Relaxed structures: TiAs

Films of TiAs with (11-20) faces were cut to different thicknesses. Each has the bulk's composition, and bare surfaces. The in-plane lattice was held at the bulk's, and all atoms relaxed.

The (11-20) surface of TiAs (P63/mmc), 3.6 Å film, relaxed in PBE (VASP):
16
Lattice="12.1009 0 0 0 6.3223 0 0 0 14.8249" pbc="T T F"
As 3.025 0.001 6.187
As 0 3.161 6.187
As 6.05 3.161 6.187
As 9.076 6.322 6.187
Ti 1.513 1.581 7.413
Ti 4.538 1.581 7.413
Ti 7.563 1.58 7.412
Ti 10.588 1.58 7.412
Ti 1.513 4.742 7.412
Ti 4.538 4.742 7.412
Ti 7.563 4.741 7.413
Ti 10.588 4.741 7.413
As 0 0 8.638
As 6.05 0 8.638
As 3.025 3.162 8.638
As 9.076 3.16 8.638

The (11-20) surface of TiAs (P63/mmc), 5.5 Å film, relaxed in PBE (VASP):
24
Lattice="12.1009 0 0 0 6.3223 0 0 0 16.6499" pbc="T T F"
As 0 3.161 6.288
As 6.05 3.161 6.288
As 3.025 0.776 6.449
As 9.076 5.547 6.449
Ti 7.496 1.187 6.783
Ti 10.655 1.187 6.783
Ti 1.446 5.135 6.783
Ti 4.605 5.135 6.783
As 0 0 8.325
As 6.05 0 8.325
Ti 1.471 1.974 8.325
Ti 4.58 1.974 8.325
As 9.076 2.328 8.325
As 3.025 3.995 8.325
Ti 7.521 4.348 8.325
Ti 10.63 4.348 8.325
Ti 7.496 1.187 9.867
Ti 10.655 1.187 9.867
Ti 1.446 5.135 9.867
Ti 4.605 5.135 9.867
As 3.025 0.776 10.201
As 9.076 5.547 10.201
As 0 3.161 10.361
As 6.05 3.161 10.361

The (11-20) surface of TiAs (P63/mmc), 7.3 Å film, relaxed in PBE (VASP):
32
Lattice="12.1009 0 0 0 6.3223 0 0 0 18.4748" pbc="T T F"
As 0 3.161 6.21
As 6.05 3.161 6.21
As 3.025 0.705 6.418
As 9.076 5.617 6.418
Ti 7.448 1.181 6.907
Ti 10.703 1.181 6.907
Ti 1.398 5.141 6.907
Ti 4.653 5.141 6.907
Ti 1.48 2.025 8.084
Ti 4.571 2.025 8.084
Ti 7.53 4.297 8.084
Ti 10.621 4.297 8.084
As 0 0 8.541
As 6.05 0 8.541
As 9.076 2.227 8.458
As 3.025 4.095 8.458
As 0 3.161 9.934
As 6.05 3.161 9.934
As 3.025 0.934 10.017
As 9.076 5.388 10.017
Ti 7.53 1.136 10.391
Ti 10.621 1.136 10.391
Ti 1.48 5.186 10.391
Ti 4.571 5.186 10.391
Ti 1.398 1.98 11.568
Ti 4.653 1.98 11.568
Ti 7.448 4.343 11.568
Ti 10.703 4.343 11.568
As 9.076 2.456 12.057
As 3.025 3.866 12.057
As 0 0 12.265
As 6.05 0 12.265

The (11-20) surface of TiAs (P63/mmc), 9.1 Å film, relaxed in PBE (VASP):
40
Lattice="12.1009 0 0 0 6.3223 0 0 0 20.2997" pbc="T T F"
As 0 3.161 6.255
As 6.05 3.161 6.255
As 3.025 0.791 6.441
As 9.076 5.531 6.441
Ti 7.528 1.194 6.817
Ti 10.624 1.194 6.817
Ti 1.477 5.128 6.817
Ti 4.573 5.128 6.817
Ti 1.456 2.028 8.193
Ti 4.595 2.028 8.193
Ti 7.506 4.294 8.193
Ti 10.645 4.294 8.193
As 0 0 8.349
As 6.05 0 8.349
As 9.076 2.24 8.443
As 3.025 4.083 8.443
As 3.025 1.051 10.15
Ti 7.465 1.059 10.15
Ti 10.686 1.059 10.15
As 0 3.161 10.15
As 6.05 3.161 10.15
Ti 1.414 5.263 10.15
Ti 4.636 5.263 10.15
As 9.076 5.271 10.15
As 9.076 2.24 11.857
As 3.025 4.083 11.857
As 0 0 11.95
As 6.05 0 11.95
Ti 1.456 2.028 12.107
Ti 4.595 2.028 12.107
Ti 7.506 4.294 12.107
Ti 10.645 4.294 12.107
Ti 7.528 1.194 13.483
Ti 10.624 1.194 13.483
Ti 1.477 5.128 13.483
Ti 4.573 5.128 13.483
As 3.025 0.791 13.859
As 9.076 5.531 13.859
As 0 3.161 14.045
As 6.05 3.161 14.045
